Relaxed structures: CaCu2Zn2

In CaCu2Zn2, every Cu atom was replaced by Li, Ni or Pd. Each began in the structure of CaCu2Zn2, and the atoms and the lattice relaxed within its symmetry.

CaCu2Zn2 (I4/mmm), relaxed in PBEsol (our DFT code):
{"group": "I4/mmm", "cell": {"a": 3.965, "c": 10.722}, "sites": [["Ca", "2a", 0, 0, 0], ["Cu", "4e", 0, 0, 0.3888], ["Zn", "4d", 0, 0.5, 0.25]]}

CaCu2Zn2 (I4/mmm), relaxed in AM05 (VASP):
{"group": "I4/mmm", "cell": {"a": 3.966, "c": 10.789}, "sites": [["Ca", "2a", 0, 0, 0], ["Cu", "4e", 0, 0, 0.3891], ["Zn", "4d", 0, 0.5, 0.25]]}

CaCu2Zn2 (I4/mmm), relaxed in OFR2 (VASP):
{"group": "I4/mmm", "cell": {"a": 3.996, "c": 10.55}, "sites": [["Ca", "2a", 0, 0, 0], ["Cu", "4e", 0, 0, 0.3874], ["Zn", "4d", 0, 0.5, 0.25]]}

CaCu2Zn2 (I4/mmm), relaxed in HSE12s (our DFT code):
{"group": "I4/mmm", "cell": {"a": 4.203, "c": 10.481}, "sites": [["Ca", "2a", 0, 0, 0], ["Cu", "4e", 0, 0, 0.3838], ["Zn", "4d", 0, 0.5, 0.25]]}

CaCu2Zn2 (I4/mmm), relaxed in HSE06 (our DFT code):
{"group": "I4/mmm", "cell": {"a": 4.188, "c": 10.393}, "sites": [["Ca", "2a", 0, 0, 0], ["Cu", "4e", 0, 0, 0.3837], ["Zn", "4d", 0, 0.5, 0.25]]}

CaLi2Zn2 (I4/mmm), unstable to distortion according to a learned potential, relaxed in r2SCAN (our DFT code):
{"group": "I4/mmm", "cell": {"a": 4.65, "c": 9.359}, "sites": [["Ca", "2a", 0, 0, 0], ["Li", "4e", 0, 0, 0.3602], ["Zn", "4d", 0, 0.5, 0.25]]}

CaLi2Zn2 (I4/mmm), unstable to distortion according to a learned potential, relaxed in PBEsol (our DFT code):
{"group": "I4/mmm", "cell": {"a": 4.6, "c": 9.289}, "sites": [["Ca", "2a", 0, 0, 0], ["Li", "4e", 0, 0, 0.362], ["Zn", "4d", 0, 0.5, 0.25]]}

CaLi2Zn2 (I4/mmm), unstable to distortion according to a learned potential, relaxed in AM05 (VASP):
{"group": "I4/mmm", "cell": {"a": 4.619, "c": 9.365}, "sites": [["Ca", "2a", 0, 0, 0], ["Li", "4e", 0, 0, 0.363], ["Zn", "4d", 0, 0.5, 0.25]]}

CaLi2Zn2 (I4/mmm), unstable to distortion according to a learned potential, relaxed in HSE06 (our DFT code):
{"group": "I4/mmm", "cell": {"a": 4.704, "c": 9.503}, "sites": [["Ca", "2a", 0, 0, 0], ["Li", "4e", 0, 0, 0.3611], ["Zn", "4d", 0, 0.5, 0.25]]}

CaNi2Zn2 (I4/mmm), relaxed in PBEsol (our DFT code):
{"group": "I4/mmm", "cell": {"a": 3.964, "c": 10.103}, "sites": [["Ca", "2a", 0, 0, 0], ["Ni", "4e", 0, 0, 0.3878], ["Zn", "4d", 0, 0.5, 0.25]]}

CaNi2Zn2 (I4/mmm), relaxed in AM05 (VASP):
{"group": "I4/mmm", "cell": {"a": 3.969, "c": 10.124}, "sites": [["Ca", "2a", 0, 0, 0], ["Ni", "4e", 0, 0, 0.3879], ["Zn", "4d", 0, 0.5, 0.25]]}

CaNi2Zn2 (I4/mmm), relaxed in HSE06 (our DFT code):
{"group": "I4/mmm", "cell": {"a": 4.011, "c": 10.312}, "sites": [["Ca", "2a", 0, 0, 0], ["Ni", "4e", 0, 0, 0.3872], ["Zn", "4d", 0, 0.5, 0.25]]}

CaPd2Zn2 (I4/mmm), relaxed in AM05 (VASP):
{"group": "I4/mmm", "cell": {"a": 4.033, "c": 11.277}, "sites": [["Ca", "2a", 0, 0, 0], ["Pd", "4e", 0, 0, 0.3847], ["Zn", "4d", 0, 0.5, 0.25]]}

CaPd2Zn2 (I4/mmm), relaxed in OFR2 (VASP):
{"group": "I4/mmm", "cell": {"a": 4.051, "c": 11.167}, "sites": [["Ca", "2a", 0, 0, 0], ["Pd", "4e", 0, 0, 0.3838], ["Zn", "4d", 0, 0.5, 0.25]]}

CaPd2Zn2 (I4/mmm), relaxed in HSE12s (our DFT code):
{"group": "I4/mmm", "cell": {"a": 4.092, "c": 11.478}, "sites": [["Ca", "2a", 0, 0, 0], ["Pd", "4e", 0, 0, 0.3834], ["Zn", "4d", 0, 0.5, 0.25]]}

CaPd2Zn2 (I4/mmm), relaxed in HSE06 (our DFT code):
{"group": "I4/mmm", "cell": {"a": 4.099, "c": 11.399}, "sites": [["Ca", "2a", 0, 0, 0], ["Pd", "4e", 0, 0, 0.3833], ["Zn", "4d", 0, 0.5, 0.25]]}

CaLi2Zn2 (I4/mmm), held on the lattice of CaCu2Zn2, relaxed in r2SCAN (our DFT code):
{"group": "I4/mmm", "cell": {"a": 4.047, "c": 10.519}, "sites": [["Ca", "2a", 0, 0, 0], ["Li", "4e", 0, 0, 0.3803], ["Zn", "4d", 0, 0.5, 0.25]]}

CaLi2Zn2 (I4/mmm), held on the lattice of CaCu2Zn2, relaxed in PBEsol (our DFT code):
{"group": "I4/mmm", "cell": {"a": 3.965, "c": 10.722}, "sites": [["Ca", "2a", 0, 0, 0], ["Li", "4e", 0, 0, 0.3828], ["Zn", "4d", 0, 0.5, 0.25]]}

CaLi2Zn2 (I4/mmm), held on the lattice of CaCu2Zn2, relaxed in AM05 (VASP):
{"group": "I4/mmm", "cell": {"a": 3.966, "c": 10.782}, "sites": [["Ca", "2a", 0, 0, 0], ["Li", "4e", 0, 0, 0.3835], ["Zn", "4d", 0, 0.5, 0.25]]}

CaLi2Zn2 (I4/mmm), held on the lattice of CaCu2Zn2, relaxed in HSE06 (our DFT code):
{"group": "I4/mmm", "cell": {"a": 4.188, "c": 10.395}, "sites": [["Ca", "2a", 0, 0, 0], ["Li", "4e", 0, 0, 0.3789], ["Zn", "4d", 0, 0.5, 0.25]]}
